Relaxed structures: Ta2Nb3Au

In Ta2Nb3Au, every Au atom was replaced by Pd, Ag, Pt or Hg. Each began in the structure of Ta2Nb3Au, and the atoms and the lattice relaxed within its symmetry.

Ta2Nb3Au (Cmmm), relaxed in OFR2 (VASP):
{"group": "Cmmm", "cell": {"a": 4.619, "b": 13.428, "c": 3.383}, "sites": [["Au", "2c", 0, 0.5, 0.5], ["Nb", "2a", 0, 0, 0], ["Nb", "4i", 0, 0.3297, 0], ["Ta", "4j", 0, 0.164, 0.5]]}

Ta2Nb3Au (Cmmm), relaxed in r2SCAN+rVV10 (our DFT code):
{"group": "Cmmm", "cell": {"a": 4.634, "b": 13.448, "c": 3.393}, "sites": [["Au", "2c", 0, 0.5, 0.5], ["Nb", "2a", 0, 0, 0], ["Nb", "4i", 0, 0.3297, 0], ["Ta", "4j", 0, 0.1639, 0.5]]}

Ta2Nb3Au (Cmmm), relaxed in vdW-DF-C09 (SIESTA):
{"group": "Cmmm", "cell": {"a": 4.619, "b": 13.443, "c": 3.374}, "sites": [["Au", "2c", 0, 0.5, 0.5], ["Nb", "2a", 0, 0, 0], ["Nb", "4i", 0, 0.3292, 0], ["Ta", "4j", 0, 0.164, 0.5]]}

Ta2Nb3Pd (Cmmm), relaxed in PBEsol (our DFT code):
{"group": "Cmmm", "cell": {"a": 4.615, "b": 13.419, "c": 3.302}, "sites": [["Nb", "2a", 0, 0, 0], ["Nb", "4i", 0, 0.3324, 0], ["Pd", "2c", 0, 0.5, 0.5], ["Ta", "4j", 0, 0.1645, 0.5]]}

Ta2Nb3Pd (Cmmm), relaxed in r2SCAN+rVV10 (our DFT code):
{"group": "Cmmm", "cell": {"a": 4.647, "b": 13.463, "c": 3.315}, "sites": [["Nb", "2a", 0, 0, 0], ["Nb", "4i", 0, 0.3327, 0], ["Pd", "2c", 0, 0.5, 0.5], ["Ta", "4j", 0, 0.1647, 0.5]]}

Ta2Nb3Pd (Cmmm), relaxed in HSE06 (our DFT code):
{"group": "Cmmm", "cell": {"a": 4.721, "b": 13.421, "c": 3.288}, "sites": [["Nb", "2a", 0, 0, 0], ["Nb", "4i", 0, 0.3321, 0], ["Pd", "2c", 0, 0.5, 0.5], ["Ta", "4j", 0, 0.1654, 0.5]]}

Ta2Nb3Ag (Cmmm), relaxed in PBEsol (our DFT code):
{"group": "Cmmm", "cell": {"a": 4.627, "b": 13.466, "c": 3.355}, "sites": [["Ag", "2c", 0, 0.5, 0.5], ["Nb", "2a", 0, 0, 0], ["Nb", "4i", 0, 0.3285, 0], ["Ta", "4j", 0, 0.164, 0.5]]}

Ta2Nb3Ag (Cmmm), relaxed in r2SCAN+rVV10 (our DFT code):
{"group": "Cmmm", "cell": {"a": 4.656, "b": 13.522, "c": 3.369}, "sites": [["Ag", "2c", 0, 0.5, 0.5], ["Nb", "2a", 0, 0, 0], ["Nb", "4i", 0, 0.3288, 0], ["Ta", "4j", 0, 0.1642, 0.5]]}

Ta2Nb3Ag (Cmmm), relaxed in HSE06 (our DFT code):
{"group": "Cmmm", "cell": {"a": 4.755, "b": 13.474, "c": 3.343}, "sites": [["Ag", "2c", 0, 0.5, 0.5], ["Nb", "2a", 0, 0, 0], ["Nb", "4i", 0, 0.3265, 0], ["Ta", "4j", 0, 0.165, 0.5]]}

Ta2Nb3Pt (Cmmm), unstable to distortion according to a learned potential, relaxed in r2SCAN+rVV10 (our DFT code):
{"group": "Cmmm", "cell": {"a": 4.612, "b": 13.476, "c": 3.335}, "sites": [["Nb", "2a", 0, 0, 0], ["Nb", "4i", 0, 0.333, 0], ["Pt", "2c", 0, 0.5, 0.5], ["Ta", "4j", 0, 0.1643, 0.5]]}

Ta2Nb3Pt (Cmmm), unstable to distortion according to a learned potential, relaxed in HSE06 (our DFT code):
{"group": "Cmmm", "cell": {"a": 4.623, "b": 13.509, "c": 3.324}, "sites": [["Nb", "2a", 0, 0, 0], ["Nb", "4i", 0, 0.3328, 0], ["Pt", "2c", 0, 0.5, 0.5], ["Ta", "4j", 0, 0.1644, 0.5]]}

Ta2Nb3Hg (Cmmm), relaxed in PBEsol (our DFT code):
{"group": "Cmmm", "cell": {"a": 4.619, "b": 13.487, "c": 3.428}, "sites": [["Hg", "2c", 0, 0.5, 0.5], ["Nb", "2a", 0, 0, 0], ["Nb", "4i", 0, 0.3268, 0], ["Ta", "4j", 0, 0.1637, 0.5]]}

Ta2Nb3Hg (Cmmm), relaxed in OFR2 (VASP):
{"group": "Cmmm", "cell": {"a": 4.639, "b": 13.523, "c": 3.43}, "sites": [["Hg", "2c", 0, 0.5, 0.5], ["Nb", "2a", 0, 0, 0], ["Nb", "4i", 0, 0.3267, 0], ["Ta", "4j", 0, 0.1639, 0.5]]}

Ta2Nb3Hg (Cmmm), relaxed in r2SCAN+rVV10 (our DFT code):
{"group": "Cmmm", "cell": {"a": 4.647, "b": 13.531, "c": 3.445}, "sites": [["Hg", "2c", 0, 0.5, 0.5], ["Nb", "2a", 0, 0, 0], ["Nb", "4i", 0, 0.327, 0], ["Ta", "4j", 0, 0.1638, 0.5]]}

Ta2Nb3Hg (Cmmm), relaxed in HSE06 (our DFT code):
{"group": "Cmmm", "cell": {"a": 4.665, "b": 13.579, "c": 3.435}, "sites": [["Hg", "2c", 0, 0.5, 0.5], ["Nb", "2a", 0, 0, 0], ["Nb", "4i", 0, 0.3264, 0], ["Ta", "4j", 0, 0.1639, 0.5]]}

Ta2Nb3Hg (Cmmm), relaxed in vdW-DF-C09 (SIESTA):
{"group": "Cmmm", "cell": {"a": 4.627, "b": 13.529, "c": 3.411}, "sites": [["Hg", "2c", 0, 0.5, 0.5], ["Nb", "2a", 0, 0, 0], ["Nb", "4i", 0, 0.3269, 0], ["Ta", "4j", 0, 0.1639, 0.5]]}
